Relaxed structures: In2TeSe

One point defect at a time was put into In2TeSe: Se vacancy (site 1 of 2); Se vacancy (site 2 of 2); In vacancy (site 3 of 4). The perfect cell has 32 atoms. Its lattice was held, and the atoms relaxed.

In2TeSe (P3m1), relaxed in r2SCAN+D3(BJ) (VASP):
{"group": "P3m1", "cell": {"a": 4.176, "c": 17.283}, "sites": [["In", "1b", "1/3", "2/3", 0.4333], ["In", "1b", "1/3", "2/3", 0.5942], ["In", "1c", "2/3", "1/3", 0.0667], ["In", "1c", "2/3", "1/3", 0.9057], ["Se", "1a", 0, 0, 0.8377], ["Se", "1c", "2/3", "1/3", 0.6623], ["Te", "1a", 0, 0, 0.1508], ["Te", "1c", "2/3", "1/3", 0.3492]]}

In2TeSe (P3m1), relaxed in rev-vdW-DF2 (VASP):
{"group": "P3m1", "cell": {"a": 4.216, "c": 17.082}, "sites": [["In", "1b", "1/3", "2/3", 0.4047], ["In", "1b", "1/3", "2/3", 0.569], ["In", "1c", "2/3", "1/3", 0.0953], ["In", "1c", "2/3", "1/3", 0.931], ["Se", "1a", 0, 0, 0.1652], ["Se", "1c", "2/3", "1/3", 0.3349], ["Te", "1a", 0, 0, 0.8447], ["Te", "1c", "2/3", "1/3", 0.655]]}

A neutral Se vacancy (site 1 of 2) in In2TeSe (P3m1), 32-atom cell, relaxed in r2SCAN+D3(BJ) (VASP):
{"group": "P3m1", "cell": {"a": 8.353, "c": 17.283}, "sites": [["In", "1b", "1/3", "2/3", 0.0989], ["In", "1b", "1/3", "2/3", 0.9385], ["In", "1c", "2/3", "1/3", 0.3991], ["In", "1c", "2/3", "1/3", 0.5614], ["In", "3d", 0.1667, 0.3335, 0.5649], ["In", "3d", 0.1668, 0.3336, 0.4037], ["In", "3d", 0.3031, 0.1515, 0.1002], ["In", "3d", 0.3228, 0.1614, 0.9361], ["Se", "1b", "1/3", "2/3", 0.3357], ["Se", "3d", 0.3289, 0.1645, 0.3335], ["Se", "3d", 0.5018, 0.0035, 0.1618], ["Te", "1a", 0, 0, 0.8436], ["Te", "1b", "1/3", "2/3", 0.6491], ["Te", "3d", 0.3358, 0.1679, 0.6478], ["Te", "3d", 0.5004, 0.0008, 0.8548]]}

A neutral Se vacancy (site 1 of 2) in In2TeSe (P3m1), 32-atom cell, relaxed in rev-vdW-DF2 (VASP):
{"group": "P3m1", "cell": {"a": 8.432, "c": 17.082}, "sites": [["In", "1b", "1/3", "2/3", 0.1004], ["In", "1b", "1/3", "2/3", 0.9368], ["In", "1c", "2/3", "1/3", 0.397], ["In", "1c", "2/3", "1/3", 0.563], ["In", "3d", 0.1668, 0.3336, 0.567], ["In", "3d", 0.1668, 0.3336, 0.4026], ["In", "3d", 0.3019, 0.151, 0.1024], ["In", "3d", 0.322, 0.161, 0.9342], ["Se", "1b", "1/3", "2/3", 0.3326], ["Se", "3d", 0.3279, 0.1639, 0.3299], ["Se", "3d", 0.5015, 0.003, 0.1654], ["Te", "1a", 0, 0, 0.8386], ["Te", "1b", "1/3", "2/3", 0.6535], ["Te", "3d", 0.3361, 0.168, 0.6518], ["Te", "3d", 0.5004, 0.0008, 0.851]]}

A neutral Se vacancy (site 2 of 2) in In2TeSe (P3m1), 32-atom cell, relaxed in r2SCAN+D3(BJ) (VASP):
{"group": "P3m1", "cell": {"a": 8.353, "c": 17.283}, "sites": [["In", "1a", 0, 0, 0.0937], ["In", "1a", 0, 0, 0.9327], ["In", "1b", "1/3", "2/3", 0.4022], ["In", "1b", "1/3", "2/3", 0.5628], ["In", "3d", 0.0009, 0.5005, 0.0972], ["In", "3d", 0.0013, 0.5007, 0.9358], ["In", "3d", 0.3043, 0.1522, 0.4015], ["In", "3d", 0.3242, 0.1621, 0.5652], ["Se", "1c", "2/3", "1/3", 0.1639], ["Se", "3d", 0.165, 0.3299, 0.1649], ["Se", "3d", 0.5018, 0.0035, 0.339], ["Te", "1a", 0, 0, 0.6564], ["Te", "1c", "2/3", "1/3", 0.8523], ["Te", "3d", 0.1677, 0.3353, 0.8503], ["Te", "3d", 0.5003, 0.0006, 0.6467]]}

A neutral Se vacancy (site 2 of 2) in In2TeSe (P3m1), 32-atom cell, relaxed in rev-vdW-DF2 (VASP):
{"group": "P3m1", "cell": {"a": 8.432, "c": 17.082}, "sites": [["In", "1a", 0, 0, 0.094], ["In", "1a", 0, 0, 0.9296], ["In", "1b", "1/3", "2/3", 0.4013], ["In", "1b", "1/3", "2/3", 0.5652], ["In", "3d", 0.001, 0.5005, 0.0983], ["In", "3d", 0.0012, 0.5006, 0.9335], ["In", "3d", 0.3029, 0.1515, 0.3999], ["In", "3d", 0.3238, 0.1619, 0.5675], ["Se", "1c", "2/3", "1/3", 0.1668], ["Se", "3d", 0.1646, 0.3291, 0.1678], ["Se", "3d", 0.5015, 0.0031, 0.3361], ["Te", "1a", 0, 0, 0.6613], ["Te", "1c", "2/3", "1/3", 0.8478], ["Te", "3d", 0.168, 0.3359, 0.8456], ["Te", "3d", 0.5005, 0.001, 0.651]]}

A neutral In vacancy (site 3 of 4) in In2TeSe (P3m1), 32-atom cell, relaxed in r2SCAN+D3(BJ) (VASP):
31
Lattice="8.3526 0 0 -4.1763 7.2335 0 0 0 17.2833" pbc="T T T"
In 1.827 1.352 0.842
In 6.125 1.304 1.52
In -0.159 4.887 1.52
In 4.105 4.859 1.765
Se 3.816 0.204 2.331
Se -0.049 0.167 2.588
Se 1.915 3.569 2.588
Se 6.23 3.632 2.862
Se 2.047 1.225 5.824
Se 6.197 1.226 5.837
Se 4.125 4.847 5.842
Se -0.055 4.864 5.837
In -0.046 2.433 6.986
In 4.116 2.435 7.035
In -2.143 6.062 7.035
In 2.038 6.053 7.022
In -0.041 2.431 9.781
In 4.117 2.442 9.841
In 2.052 6.044 9.81
In -2.149 6.057 9.841
Te 2.022 1.239 11.294
Te 6.23 1.225 11.25
Te -0.038 4.835 11.25
Te 4.118 4.852 11.308
Te 0.274 7.071 14.536
Te -1.944 3.529 14.6
Te 0.635 0.076 15.561
Te 2.336 3.022 15.561
In 6.389 1.102 16.035
In 0.148 4.76 16.035
In 4.454 4.658 16.3

A neutral In vacancy (site 3 of 4) in In2TeSe (P3m1), 32-atom cell, relaxed in rev-vdW-DF2 (VASP):
31
Lattice="8.4322 0 0 -4.2161 7.3025 0 0 0 17.0818" pbc="T T T"
In 1.85 1.361 0.799
In 6.195 1.299 1.519
In -0.14 4.932 1.519
In 4.159 4.897 1.749
Se 3.859 0.202 2.35
Se -0.027 0.163 2.595
Se 1.949 3.587 2.595
Se 6.307 3.657 2.871
Se 2.071 1.234 5.705
Se 6.257 1.236 5.723
Se -0.054 4.91 5.723
Se 4.17 4.89 5.729
In -0.042 2.454 6.89
In 4.156 2.455 6.948
In -2.16 6.12 6.948
In 2.061 6.108 6.925
In -0.049 2.458 9.713
In 2.076 6.099 9.735
In 4.148 2.468 9.784
In -2.175 6.121 9.784
Te 6.287 1.23 11.202
Te -0.033 4.887 11.202
Te 2.029 1.258 11.256
Te 4.152 4.901 11.271
Te 0.198 7.184 14.324
Te -1.962 3.563 14.357
Te 0.631 0.073 15.255
Te 2.357 3.061 15.255
In 6.451 1.11 15.805
In 0.152 4.806 15.805
In 4.478 4.713 16.065
